Relaxed structures: Mn2Au3Al

In Mn2Au3Al, every Au atom was replaced by Cu, Pd, Ag or Pt. Each began in the structure of Mn2Au3Al, and the atoms and the lattice relaxed within its symmetry.

Mn2Pt3Al (P4mm), held on the lattice of Mn2Au3Al, spin-polarized, relaxed in PBEsol (GPAW):
{"group": "P4mm", "cell": {"a": 3.379, "c": 8.366}, "sites": [["Al", "1b", 0.5, 0.5, 0.8238], ["Mn", "1a", 0, 0, 0.0166], ["Mn", "1b", 0.5, 0.5, 0.4826], ["Pt", "1a", 0, 0, 0.3373], ["Pt", "1a", 0, 0, 0.6822], ["Pt", "1b", 0.5, 0.5, 0.1379]]}
